Relaxed structures: Ta3Au2

In Ta3Au2, every Ta atom was replaced by Mo or Hf. Each began in the structure of Ta3Au2, and the atoms and the lattice relaxed within its symmetry.

Ta3Au2 (I4/mmm), relaxed in optB86b-vdW (VASP):
{"group": "I4/mmm", "cell": {"a": 3.384, "c": 15.32}, "sites": [["Au", "4e", 0, 0, 0.1993], ["Ta", "2a", 0, 0, 0], ["Ta", "4e", 0, 0, 0.3989]]}

Ta3Au2 (I4/mmm), relaxed in mBEEF (VASP):
{"group": "I4/mmm", "cell": {"a": 3.352, "c": 15.099}, "sites": [["Au", "4e", 0, 0, 0.1998], ["Ta", "2a", 0, 0, 0], ["Ta", "4e", 0, 0, 0.399]]}

Ta3Au2 (I4/mmm), relaxed in WC (SIESTA):
{"group": "I4/mmm", "cell": {"a": 3.362, "c": 15.342}, "sites": [["Au", "4e", 0, 0, 0.1991], ["Ta", "2a", 0, 0, 0], ["Ta", "4e", 0, 0, 0.3994]]}

Mo3Au2 (I4/mmm), unstable to distortion according to a learned potential, relaxed in optB86b-vdW (VASP):
{"group": "I4/mmm", "cell": {"a": 3.338, "c": 14.689}, "sites": [["Au", "4e", 0, 0, 0.1972], ["Mo", "2a", 0, 0, 0], ["Mo", "4e", 0, 0, 0.4108]]}

Mo3Au2 (I4/mmm), unstable to distortion according to a learned potential, relaxed in mBEEF (VASP):
{"group": "I4/mmm", "cell": {"a": 3.324, "c": 14.481}, "sites": [["Au", "4e", 0, 0, 0.1984], ["Mo", "2a", 0, 0, 0], ["Mo", "4e", 0, 0, 0.4105]]}

Hf3Au2 (I4/mmm), relaxed in PBEsol (our DFT code):
{"group": "I4/mmm", "cell": {"a": 3.435, "c": 16.478}, "sites": [["Au", "4e", 0, 0, 0.2012], ["Hf", "2a", 0, 0, 0], ["Hf", "4e", 0, 0, 0.3859]]}

Hf3Au2 (I4/mmm), relaxed in optB86b-vdW (VASP):
{"group": "I4/mmm", "cell": {"a": 3.452, "c": 16.552}, "sites": [["Au", "4e", 0, 0, 0.2004], ["Hf", "2a", 0, 0, 0], ["Hf", "4e", 0, 0, 0.3862]]}

Hf3Au2 (I4/mmm), relaxed in r2SCAN+SOC (our DFT code):
{"group": "I4/mmm", "cell": {"a": 3.46, "c": 16.652}, "sites": [["Au", "4e", 0, 0, 0.2011], ["Hf", "2a", 0, 0, 0], ["Hf", "4e", 0, 0, 0.3838]]}

Hf3Au2 (I4/mmm), relaxed in mBEEF (VASP):
{"group": "I4/mmm", "cell": {"a": 3.42, "c": 16.509}, "sites": [["Au", "4e", 0, 0, 0.2011], ["Hf", "2a", 0, 0, 0], ["Hf", "4e", 0, 0, 0.3849]]}

Hf3Au2 (I4/mmm), relaxed in HSE06 (our DFT code):
{"group": "I4/mmm", "cell": {"a": 3.475, "c": 16.781}, "sites": [["Au", "4e", 0, 0, 0.2019], ["Hf", "2a", 0, 0, 0], ["Hf", "4e", 0, 0, 0.3831]]}

Hf3Au2 (I4/mmm), relaxed in WC (SIESTA):
{"group": "I4/mmm", "cell": {"a": 3.419, "c": 16.667}, "sites": [["Au", "4e", 0, 0, 0.2011], ["Hf", "2a", 0, 0, 0], ["Hf", "4e", 0, 0, 0.3862]]}

Mo3Au2 (I4/mmm), held on the lattice of Ta3Au2, relaxed in r2SCAN (our DFT code):
{"group": "I4/mmm", "cell": {"a": 3.38, "c": 15.366}, "sites": [["Au", "4e", 0, 0, 0.1947], ["Mo", "2a", 0, 0, 0], ["Mo", "4e", 0, 0, 0.4163]]}

Mo3Au2 (I4/mmm), held on the lattice of Ta3Au2, relaxed in PBEsol (our DFT code):
{"group": "I4/mmm", "cell": {"a": 3.366, "c": 15.207}, "sites": [["Au", "4e", 0, 0, 0.1952], ["Mo", "2a", 0, 0, 0], ["Mo", "4e", 0, 0, 0.4143]]}

Mo3Au2 (I4/mmm), held on the lattice of Ta3Au2, relaxed in optB86b-vdW (VASP):
{"group": "I4/mmm", "cell": {"a": 3.384, "c": 15.32}, "sites": [["Au", "4e", 0, 0, 0.1947], ["Mo", "2a", 0, 0, 0], ["Mo", "4e", 0, 0, 0.4151]]}

Mo3Au2 (I4/mmm), held on the lattice of Ta3Au2, relaxed in r2SCAN+SOC (our DFT code):
{"group": "I4/mmm", "cell": {"a": 3.377, "c": 15.334}, "sites": [["Au", "4e", 0, 0, 0.1951], ["Mo", "2a", 0, 0, 0], ["Mo", "4e", 0, 0, 0.4153]]}

Mo3Au2 (I4/mmm), held on the lattice of Ta3Au2, relaxed in mBEEF (VASP):
{"group": "I4/mmm", "cell": {"a": 3.352, "c": 15.099}, "sites": [["Au", "4e", 0, 0, 0.1959], ["Mo", "2a", 0, 0, 0], ["Mo", "4e", 0, 0, 0.4148]]}

Mo3Au2 (I4/mmm), held on the lattice of Ta3Au2, relaxed in HSE06 (our DFT code):
{"group": "I4/mmm", "cell": {"a": 3.37, "c": 15.449}, "sites": [["Au", "4e", 0, 0, 0.194], ["Mo", "2a", 0, 0, 0], ["Mo", "4e", 0, 0, 0.4193]]}
